Computed properties of Ca12SnSi3O4 (Pm)

Ca12SnSi3O4 was derived from Ca3SiO (Pnma) by replacing 25% of the Si by Sn in an ordered pattern.

How was it computed?
We optimised the atoms and lattice with plane-wave r2SCAN in VASP, keeping the symmetry. We then ran the hybrid HSE06 (VASP) on the result. For comparison we relaxed it with PBEsol (VASP).

Computing times, on virtual CPUs of a shared Intel Xeon server
Method | k-points | One run
r2SCAN (VASP) | 3×2×3 | not given
r2SCAN (GPAW) | 3×2×3 | 50 min on 8 CPUs
PBEsol (VASP) | 3×2×3 | not given
HSE06 (VASP) | 2×1×2 | not given
One run is the wall time to compute the 20-atom cell from scratch, at fixed geometry with those k-points, plus any analysis of its bands, orbitals and charges, which differs between methods.

Where are the atoms?
data_Ca12SnSi3O4
_symmetry_space_group_name_H-M 'Pm'
_symmetry_Int_Tables_number 6
_cell_length_a 6.7
_cell_length_b 9.477
_cell_length_c 6.708
_cell_angle_alpha 90
_cell_angle_beta 90.07
_cell_angle_gamma 90
loop_
_atom_site_label
_atom_site_fract_x
_atom_site_fract_y
_atom_site_fract_z
O1 0.0001 0.2519 0.0002
O2 0.4998 0.2518 0.4998
Sn1 0.0009 0 0.4998
Si1 0.9989 0.5 0.5006
Si2 0.4984 0.5 0.0015
Si3 0.5013 0 0.0008
Ca1 0.9877 0 0.9832
Ca2 0.0118 0.5 0.026
Ca3 0.488 0.5 0.4755
Ca4 0.5076 0 0.5256
Ca5 0.2465 0.2601 0.7463
Ca6 0.7519 0.2475 0.2518
Ca7 0.2587 0.2354 0.2412
Ca8 0.7456 0.2695 0.7543

What is known of its stability?
The machine-learned potential MACE-MPA-0 relaxes the crystal into a higher symmetry, or very nearly so.

What does the calculation predict?
Property | Method and value
Band gap (eV) | r2SCAN gives 0.24, HSE06 gives 0.54, PBEsol gives 0.00
Formation energy (eV/atom) | r2SCAN gives −1.679, PBEsol gives −1.582
Volume per atom (Å³) | r2SCAN gives 21.30, PBEsol gives 20.66

The r2SCAN gap is so narrow that the bands may be crossed or inverted.